Relaxed structures: MnCoPt2Ni2

Films of MnCoPt2Ni2 were cut with (001) or (110) faces. Each has the bulk's composition, and bare surfaces. Indices refer to the conventional cell of the ordered crystal (P2/m). The in-plane lattice was held at the bulk's, and all atoms relaxed.

MnCoPt2Ni2 (P2/m), spin-polarized, relaxed in r2SCAN:
{"group": "P2/m", "cell": {"a": 4.438, "b": 2.713, "c": 6.45, "beta": 93.35}, "sites": [["Co", "1h", 0.5, 0.5, 0.5], ["Mn", "1c", 0, 0, 0.5], ["Ni", "2n", 0.1698, 0.5, 0.8269], ["Pt", "2m", 0.331, 0, 0.1746]]}

The (001) surface of MnCoPt2Ni2 (P2/m), 12.7 Å film, spin-polarized, relaxed in r2SCAN:
12
Lattice="4.4376 0 0 0 2.7125 0 0 0 23.4743" pbc="T T F"
Pt 1.5 0 6.424
Ni 3.693 1.356 6.468
Mn 4.385 0 8.511
Co 2.17 1.356 8.507
Pt 2.828 0 10.62
Ni 0.613 1.356 10.606
Pt 1.161 0 12.854
Ni 3.376 1.356 12.868
Mn 4.042 0 14.963
Co 1.819 1.356 14.967
Ni 0.296 1.356 17.006
Pt 2.49 0 17.051

The (001) surface of MnCoPt2Ni2 (P2/m), 12.7 Å film, spin-polarized, relaxed in PBEsol:
12
Lattice="4.4148 0 0 0 2.6604 0 0 0 23.4743" pbc="T T F"
Pt 1.394 0 6.496
Ni 3.588 1.33 6.551
Mn 4.298 0 8.564
Co 2.091 1.33 8.55
Pt 2.794 0 10.627
Ni 0.582 1.33 10.63
Pt 1.174 0 12.848
Ni 3.387 1.33 12.845
Mn 4.086 0 14.911
Co 1.878 1.33 14.924
Ni 0.381 1.33 16.923
Pt 2.575 0 16.979

The (110) surface of MnCoPt2Ni2 (P2/m), 13.7 Å film, spin-polarized, relaxed in r2SCAN:
36
Lattice="6.4497 -0.0624 0 -0.2077 5.197 0 0 0 25.8828" pbc="T T F"
Ni 1.188 -0.01 6.616
Pt 1.022 2.547 6.567
Mn 3.257 1.368 6.924
Co 3.046 3.987 7.263
Pt 5.33 0.123 7.829
Ni 5.157 2.774 7.904
Ni 1.108 1.354 8.75
Pt 0.915 3.95 8.812
Co 3.259 0.127 9.412
Mn 3.139 2.697 9.463
Pt 5.329 1.513 10.193
Ni 5.171 4.135 10.221
Pt 1.198 0.201 11.044
Ni 1.115 2.791 11.092
Co 3.276 1.536 11.782
Mn 3.164 4.144 11.776
Ni 5.438 0.297 12.507
Pt 5.344 2.891 12.522
Pt 1.219 1.589 13.36
Ni 1.124 4.184 13.376
Mn 3.398 0.336 14.107
Co 3.287 2.944 14.101
Ni 5.448 1.689 14.791
Pt 5.364 4.279 14.838
Ni 1.392 0.345 15.662
Pt 1.233 2.968 15.69
Mn 3.424 1.783 16.42
Co 3.304 4.353 16.471
Pt 5.648 0.531 17.071
Ni 5.454 3.126 17.132
Ni 1.406 1.706 17.979
Pt 1.232 4.357 18.054
Co 3.516 0.494 18.62
Mn 3.305 3.113 18.959
Pt 5.54 1.933 19.316
Ni 5.375 4.49 19.267

The (110) surface of MnCoPt2Ni2 (P2/m), 13.7 Å film, spin-polarized, relaxed in PBEsol:
36
Lattice="6.3512 0.005 0 -0.1506 5.1522 0 0 0 25.8828" pbc="T T F"
Pt 1.079 2.643 6.602
Ni 1.226 0.098 6.68
Mn 3.215 1.44 7.155
Co 3.09 4.03 7.397
Pt 5.309 0.215 7.879
Ni 5.181 2.823 7.986
Ni 1.155 1.42 8.81
Pt 1.01 3.988 8.847
Co 3.262 0.195 9.5
Mn 3.169 2.757 9.531
Pt 5.295 1.566 10.232
Ni 5.181 4.151 10.251
Pt 1.211 0.222 11.085
Ni 1.144 2.792 11.091
Co 3.257 1.568 11.804
Mn 3.175 4.147 11.801
Ni 5.358 0.349 12.525
Pt 5.295 2.93 12.519
Pt 1.215 1.582 13.364
Ni 1.152 4.162 13.358
Mn 3.335 0.365 14.082
Co 3.252 2.944 14.079
Ni 5.365 1.719 14.792
Pt 5.298 4.29 14.797
Ni 1.328 0.361 15.632
Pt 1.214 2.946 15.65
Mn 3.341 1.755 16.352
Co 3.248 4.317 16.383
Pt 5.5 0.523 17.035
Ni 5.354 3.091 17.073
Ni 1.328 1.689 17.897
Pt 1.2 4.297 18.004
Co 3.419 0.482 18.486
Mn 3.294 3.072 18.728
Ni 5.283 4.414 19.202
Pt 5.43 1.869 19.281
